Relaxed structures: GaAl2As3

Films of GaAl2As3 were cut with (010), (100) or (110) faces. Each has the bulk's composition, and bare surfaces. Indices refer to the conventional cell of the ordered crystal (Cmc21). On the hexagonal axes of the simpler crystal in which Al and Ga aren't told apart, (010) is of the type {10-10}, (100) is of the type {11-20} and (110) is of the type {11-20}. The in-plane lattice was held at the bulk's, and all atoms relaxed.

GaAl2As3 (Cmc21), relaxed in HSE06 (our DFT code):
{"group": "Cmc2_1", "cell": {"a": 12.028, "b": 6.942, "c": 6.594}, "sites": [["Al", "8b", 0.1668, 0.1665, 0.0061], ["As", "4a", 0, 0.3329, 0.1307], ["As", "8b", 0.1667, 0.1667, 0.6319], ["Ga", "4a", 0, 0.3335, 0.5053]]}

GaAl2As3 (Cmc21), relaxed in PBEsol (GPAW):
{"group": "Cmc2_1", "cell": {"a": 12.033, "b": 6.945, "c": 6.599}, "sites": [["Al", "8b", 0.1668, 0.1665, 0.006], ["As", "4a", 0, 0.3326, 0.1305], ["As", "8b", 0.1668, 0.1666, 0.6321], ["Ga", "4a", 0, 0.3335, 0.5052]]}

The (010) surface of GaAl2As3 (Cmc21), 10.4 Å film, relaxed in HSE06 (our DFT code):
36
Lattice="12.0248 0 0 0 6.5939 0 0 0 21.0873" pbc="T T F"
As 2.008 4.095 6.239
As 6.012 4.096 6.248
As 10.016 4.095 6.239
Al 2.005 6.311 7.042
Ga 6.012 6.31 7.037
Al 10.02 6.311 7.042
Ga 0 3.502 7.542
Al 4.006 3.49 7.546
Al 8.018 3.49 7.546
As 0 0.956 7.651
As 4.007 0.962 7.653
As 8.018 0.962 7.653
As 0 4.221 9.93
As 4.006 4.233 9.92
As 8.019 4.233 9.92
Ga 0 0.106 10.014
Al 4.006 0.115 10.007
Al 8.019 0.115 10.007
Al 2.007 3.412 11.081
Ga 6.012 3.403 11.073
Al 10.018 3.412 11.081
As 2.006 0.936 11.167
As 6.012 0.924 11.157
As 10.018 0.936 11.167
As 2.005 4.259 13.434
As 6.012 4.253 13.437
As 10.02 4.259 13.434
Al 2.006 0.194 13.542
Ga 6.012 0.205 13.546
Al 10.019 0.194 13.542
Al 4.007 3.014 14.045
Al 8.018 3.014 14.045
Ga 0 3.013 14.051
As 0 0.799 14.839
As 4.004 0.798 14.849
As 8.021 0.798 14.849

The (010) surface of GaAl2As3 (Cmc21), 10.4 Å film, relaxed in PBEsol (GPAW):
36
Lattice="12.0324 0 0 0 6.6026 0 0 0 21.0873" pbc="T T F"
As 2.01 4.085 6.225
As 6.016 4.085 6.235
As 10.022 4.085 6.225
Al 2.007 6.298 7.073
Ga 6.016 6.301 7.061
Al 10.026 6.298 7.073
As 0 0.965 7.643
As 4.008 0.973 7.646
As 8.025 0.973 7.646
Ga 0 3.515 7.55
Al 4.009 3.505 7.553
Al 8.023 3.505 7.553
As 0 4.234 9.935
As 4.007 4.248 9.922
As 8.026 4.248 9.922
Ga 0 0.116 10.005
Al 4.008 0.125 9.997
Al 8.025 0.125 9.997
Al 2.009 3.426 11.09
Ga 6.016 3.417 11.083
Al 10.024 3.426 11.09
As 2.009 0.946 11.165
As 6.016 0.932 11.152
As 10.023 0.946 11.165
As 2.008 4.274 13.441
As 6.016 4.266 13.444
As 10.024 4.274 13.441
Al 2.007 0.203 13.534
Ga 6.016 0.213 13.537
Al 10.025 0.203 13.534
Ga 0 3 14.026
Al 4.01 2.997 14.014
Al 8.023 2.997 14.014
As 0 0.784 14.852
As 4.006 0.783 14.862
As 8.026 0.783 14.862

The (010) surface of GaAl2As3 (Cmc21), 10.4 Å film, relaxed in r2SCAN (our DFT code):
36
Lattice="11.9992 0 0 0 6.5949 0 0 0 21.0873" pbc="T T F"
As 2.001 4.097 6.259
As 6 4.104 6.265
As 9.998 4.097 6.259
Al 2 6.32 7.034
Ga 6 6.314 7.037
Al 9.999 6.32 7.034
As 0 0.959 7.65
As 4.001 0.961 7.649
As 7.998 0.961 7.649
Ga 0 3.498 7.554
Al 3.998 3.485 7.555
Al 8.001 3.485 7.555
As 0 4.223 9.937
As 3.999 4.232 9.928
As 8 4.232 9.928
Ga 0 0.103 10.01
Al 3.997 0.111 10.003
Al 8.002 0.111 10.003
Al 2.003 3.409 11.084
Ga 6 3.4 11.078
Al 9.997 3.409 11.084
As 2 0.934 11.16
As 6 0.926 11.15
As 9.999 0.934 11.16
As 1.999 4.258 13.438
As 6 4.256 13.437
As 10.001 4.258 13.438
Al 2.002 0.187 13.532
Ga 6 0.201 13.533
Al 9.998 0.187 13.532
Ga 0 3.017 14.051
Al 3.999 3.023 14.054
Al 8 3.023 14.054
As 0 0.806 14.822
As 3.999 0.8 14.828
As 8.001 0.8 14.828

The (100) surface of GaAl2As3 (Cmc21), 12.0 Å film, relaxed in HSE06 (our DFT code):
24
Lattice="6.5939 0 0 0 6.9449 0 0 0 23.0003" pbc="T T F"
As 4.165 2.198 6.279
As 0.868 4.747 6.279
Al 6.415 2.7 6.966
Al 3.118 4.245 6.966
Ga 3.401 1.199 8.4
Ga 0.104 5.746 8.4
As 0.91 1.145 8.492
As 4.207 5.8 8.492
Al 0.097 2.305 10.524
As 4.215 2.313 10.468
As 0.918 4.632 10.468
Al 3.394 4.64 10.524
As 0.918 1.16 12.532
Al 3.394 1.167 12.477
Al 0.097 5.778 12.477
As 4.215 5.785 12.532
As 4.207 2.327 14.508
As 0.91 4.618 14.508
Ga 0.104 2.273 14.601
Ga 3.401 4.671 14.601
Al 3.118 0.772 16.034
Al 6.415 6.173 16.034
As 0.868 1.275 16.722
As 4.165 5.67 16.722

The (100) surface of GaAl2As3 (Cmc21), 12.0 Å film, relaxed in PBEsol (GPAW):
24
Lattice="6.6026 0 0 0 6.9438 0 0 0 23.0003" pbc="T T F"
As 4.167 2.189 6.262
As 0.866 4.755 6.262
Al 6.409 2.718 6.99
Al 3.108 4.226 6.99
Ga 3.408 1.207 8.397
Ga 0.106 5.737 8.397
As 0.914 1.142 8.491
As 4.215 5.802 8.491
Al 0.102 2.301 10.523
As 4.227 2.315 10.466
As 0.926 4.629 10.466
Al 3.404 4.643 10.523
As 0.926 1.157 12.534
Al 3.404 1.171 12.477
Al 0.102 5.773 12.477
As 4.227 5.787 12.534
As 4.215 2.33 14.51
As 0.914 4.614 14.51
Ga 0.106 2.265 14.603
Ga 3.408 4.679 14.603
Al 3.108 0.754 16.01
Al 6.409 6.189 16.01
As 0.866 1.283 16.738
As 4.167 5.661 16.738

The (100) surface of GaAl2As3 (Cmc21), 12.0 Å film, relaxed in r2SCAN (our DFT code):
24
Lattice="6.5949 0 0 0 6.9305 0 0 0 23.0003" pbc="T T F"
As 4.167 2.192 6.294
As 0.87 4.738 6.294
Al 6.42 2.687 6.961
Al 3.122 4.243 6.961
Ga 3.398 1.194 8.408
Ga 0.101 5.736 8.408
As 0.912 1.141 8.493
As 4.209 5.789 8.493
Al 0.093 2.3 10.523
As 4.214 2.307 10.472
As 0.917 4.623 10.472
Al 3.391 4.631 10.523
As 0.917 1.158 12.529
Al 3.391 1.166 12.478
Al 0.093 5.765 12.478
As 4.214 5.772 12.529
As 4.209 2.324 14.508
As 0.912 4.606 14.508
Ga 0.101 2.271 14.592
Ga 3.398 4.66 14.592
Al 3.122 0.778 16.039
Al 6.42 6.153 16.039
As 0.87 1.273 16.706
As 4.167 5.658 16.706

The (110) surface of GaAl2As3 (Cmc21), 12.0 Å film, relaxed in HSE06 (our DFT code):
24
Lattice="6.9431 0 0 0 6.5939 0 0 0 23.0032" pbc="T T F"
As 4.741 0.858 6.293
As 2.208 4.15 6.294
Al 4.257 3.111 6.988
Ga 2.687 6.407 6.971
Al 5.749 0.112 8.406
Al 1.199 3.406 8.408
As 1.14 0.922 8.5
As 5.808 4.221 8.497
Al 2.299 0.098 10.528
As 4.626 0.913 10.467
Ga 4.637 3.392 10.528
As 2.309 4.218 10.469
Ga 5.771 0.095 12.475
As 1.156 0.921 12.534
Al 1.166 3.395 12.475
As 5.782 4.21 12.537
As 4.6 0.924 14.506
As 2.324 4.219 14.503
Al 2.265 0.109 14.596
Al 4.659 3.409 14.597
Ga 0.777 3.11 16.032
Al 6.151 6.408 16.016
As 1.257 0.853 16.709
As 5.667 4.155 16.71

The (110) surface of GaAl2As3 (Cmc21), 12.0 Å film, relaxed in PBEsol (GPAW):
24
Lattice="6.9461 0 0 0 6.6026 0 0 0 23.0032" pbc="T T F"
As 4.75 0.855 6.279
As 2.205 4.148 6.282
Al 4.248 3.102 7.017
Ga 2.699 6.405 6.993
Al 5.742 0.115 8.404
Al 1.21 3.414 8.407
As 1.132 0.929 8.501
As 5.82 4.232 8.498
Al 2.294 0.102 10.527
As 4.622 0.919 10.462
Ga 4.645 3.401 10.528
As 2.313 4.229 10.468
Ga 5.768 0.1 12.475
As 1.153 0.928 12.535
Al 1.173 3.404 12.476
As 5.79 4.22 12.541
As 4.592 0.931 14.506
As 2.334 4.23 14.502
Al 2.256 0.112 14.596
Al 4.67 3.416 14.599
Ga 0.767 3.103 16.01
Al 6.165 6.403 15.987
As 1.261 0.847 16.722
As 5.663 4.156 16.724

The (110) surface of GaAl2As3 (Cmc21), 12.0 Å film, relaxed in r2SCAN (our DFT code):
24
Lattice="6.9284 0 0 0 6.5949 0 0 0 23.0032" pbc="T T F"
As 4.726 0.859 6.306
As 2.206 4.159 6.307
Al 4.255 3.116 6.983
Ga 2.679 6.411 6.974
Al 5.739 0.107 8.413
Al 1.197 3.404 8.415
As 1.139 0.922 8.501
As 5.796 4.221 8.502
Al 2.294 0.095 10.528
As 4.617 0.914 10.472
Ga 4.628 3.389 10.53
As 2.306 4.218 10.474
Ga 5.757 0.091 12.473
As 1.151 0.92 12.529
Al 1.163 3.392 12.475
As 5.768 4.212 12.532
As 4.59 0.923 14.501
As 2.319 4.22 14.502
Al 2.26 0.106 14.588
Al 4.647 3.405 14.59
Ga 0.779 3.113 16.029
Al 6.131 6.414 16.021
As 1.251 0.861 16.696
As 5.659 4.156 16.697
